Relaxed structures: IrPt3Ge2Si2

In IrPt3Ge2Si2, every Ir atom was replaced by Co, Ni or Pd. Each began in the structure of IrPt3Ge2Si2, and the atoms and the lattice relaxed within its symmetry.

IrPt3Ge2Si2 (Pm), relaxed in PBE (VASP):
{"group": "Pm", "cell": {"a": 5.643, "b": 3.665, "c": 6.112, "beta": 90.22}, "sites": [["Ge", "1a", 0.1858, 0, 0.5826], ["Ge", "1b", 0.324, 0.5, 0.0872], ["Ir", "1a", 0.5078, 0, 0.3065], ["Pt", "1a", 0.9919, 0, 0.1945], ["Pt", "1b", 0.5126, 0.5, 0.6941], ["Pt", "1b", 0.9955, 0.5, 0.8075], ["Si", "1a", 0.6781, 0, 0.9208], ["Si", "1b", 0.8042, 0.5, 0.4069]]}

IrPt3Ge2Si2 (Pm), relaxed in r2SCAN (VASP):
{"group": "Pm", "cell": {"a": 5.598, "b": 3.641, "c": 6.073, "beta": 90.24}, "sites": [["Ge", "1a", 0.1859, 0, 0.582], ["Ge", "1b", 0.3244, 0.5, 0.0866], ["Ir", "1a", 0.5058, 0, 0.3057], ["Pt", "1a", 0.9913, 0, 0.1953], ["Pt", "1b", 0.5127, 0.5, 0.6945], ["Pt", "1b", 0.9975, 0.5, 0.8066], ["Si", "1a", 0.6779, 0, 0.9214], ["Si", "1b", 0.8045, 0.5, 0.408]]}

IrPt3Ge2Si2 (Pm), relaxed in vdW-DF-cx (SIESTA):
{"group": "Pm", "cell": {"a": 5.648, "b": 3.637, "c": 6.087, "beta": 90.19}, "sites": [["Ge", "1a", 0.1848, 0, 0.5825], ["Ge", "1b", 0.3246, 0.5, 0.0877], ["Ir", "1a", 0.5113, 0, 0.309], ["Pt", "1a", 0.9947, 0, 0.1917], ["Pt", "1b", 0.5098, 0.5, 0.6925], ["Pt", "1b", 0.9914, 0.5, 0.809], ["Si", "1a", 0.6766, 0, 0.9205], ["Si", "1b", 0.8067, 0.5, 0.4071]]}

CoPt3Ge2Si2 (Pm), relaxed in PBE (VASP):
{"group": "Pm", "cell": {"a": 5.546, "b": 3.603, "c": 6.064, "beta": 90.11}, "sites": [["Co", "1a", 0.5084, 0, 0.6982], ["Ge", "1a", 0.1919, 0, 0.4251], ["Ge", "1b", 0.3322, 0.5, 0.9003], ["Pt", "1a", 0.9897, 0, 0.801], ["Pt", "1b", 0.5107, 0.5, 0.313], ["Pt", "1b", 0.9982, 0.5, 0.1883], ["Si", "1a", 0.6738, 0, 0.0738], ["Si", "1b", 0.7952, 0.5, 0.6002]]}

CoPt3Ge2Si2 (Pm), relaxed in vdW-DF-cx (SIESTA):
{"group": "Pm", "cell": {"a": 5.55, "b": 3.578, "c": 6.036, "beta": 90.1}, "sites": [["Co", "1a", 0.5112, 0, 0.696], ["Ge", "1a", 0.1907, 0, 0.4258], ["Ge", "1b", 0.3334, 0.5, 0.8991], ["Pt", "1a", 0.9921, 0, 0.8044], ["Pt", "1b", 0.5086, 0.5, 0.314], ["Pt", "1b", 0.9954, 0.5, 0.1876], ["Si", "1a", 0.6714, 0, 0.0734], ["Si", "1b", 0.7972, 0.5, 0.5997]]}

NiPt3Ge2Si2 (Pm), relaxed in PBE (VASP):
{"group": "Pm", "cell": {"a": 5.636, "b": 3.613, "c": 6.04, "beta": 90.16}, "sites": [["Ge", "1a", 0.1917, 0, 0.424], ["Ge", "1b", 0.3261, 0.5, 0.9027], ["Ni", "1a", 0.5109, 0, 0.6969], ["Pt", "1a", 0.984, 0, 0.8015], ["Pt", "1b", 0.5104, 0.5, 0.3157], ["Pt", "1b", 0.9943, 0.5, 0.1894], ["Si", "1a", 0.675, 0, 0.0784], ["Si", "1b", 0.8075, 0.5, 0.5913]]}

NiPt3Ge2Si2 (Pm), relaxed in vdW-DF-cx (SIESTA):
{"group": "Pm", "cell": {"a": 5.633, "b": 3.589, "c": 6.005, "beta": 90.16}, "sites": [["Ge", "1a", 0.1903, 0, 0.4242], ["Ge", "1b", 0.3278, 0.5, 0.9006], ["Ni", "1a", 0.5145, 0, 0.6944], ["Pt", "1a", 0.9873, 0, 0.8046], ["Pt", "1b", 0.5079, 0.5, 0.3176], ["Pt", "1b", 0.9915, 0.5, 0.1881], ["Si", "1a", 0.6725, 0, 0.0781], ["Si", "1b", 0.8082, 0.5, 0.5923]]}

PdPt3Ge2Si2 (Pm), relaxed in PBE (VASP):
{"group": "Pm", "cell": {"a": 5.806, "b": 3.627, "c": 6.104, "beta": 90.08}, "sites": [["Ge", "1a", 0.1877, 0, 0.4164], ["Ge", "1b", 0.312, 0.5, 0.9178], ["Pd", "1a", 0.5087, 0, 0.694], ["Pt", "1a", 0.9835, 0, 0.803], ["Pt", "1b", 0.5144, 0.5, 0.3103], ["Pt", "1b", 0.9886, 0.5, 0.191], ["Si", "1a", 0.6847, 0, 0.0858], ["Si", "1b", 0.8204, 0.5, 0.5817]]}

PdPt3Ge2Si2 (Pm), relaxed in r2SCAN (VASP):
{"group": "Pm", "cell": {"a": 5.75, "b": 3.607, "c": 6.062, "beta": 90.08}, "sites": [["Ge", "1a", 0.187, 0, 0.4166], ["Ge", "1b", 0.3127, 0.5, 0.9185], ["Pd", "1a", 0.5055, 0, 0.6948], ["Pt", "1a", 0.9834, 0, 0.8022], ["Pt", "1b", 0.5146, 0.5, 0.3101], ["Pt", "1b", 0.9912, 0.5, 0.1914], ["Si", "1a", 0.6847, 0, 0.0853], ["Si", "1b", 0.8209, 0.5, 0.5811]]}

PdPt3Ge2Si2 (Pm), relaxed in vdW-DF-cx (SIESTA):
{"group": "Pm", "cell": {"a": 5.799, "b": 3.6, "c": 6.08, "beta": 90.09}, "sites": [["Ge", "1a", 0.1872, 0, 0.4162], ["Ge", "1b", 0.3132, 0.5, 0.9162], ["Pd", "1a", 0.5126, 0, 0.6919], ["Pt", "1a", 0.9864, 0, 0.8056], ["Pt", "1b", 0.5112, 0.5, 0.3124], ["Pt", "1b", 0.9855, 0.5, 0.1895], ["Si", "1a", 0.6827, 0, 0.0858], ["Si", "1b", 0.8212, 0.5, 0.5824]]}
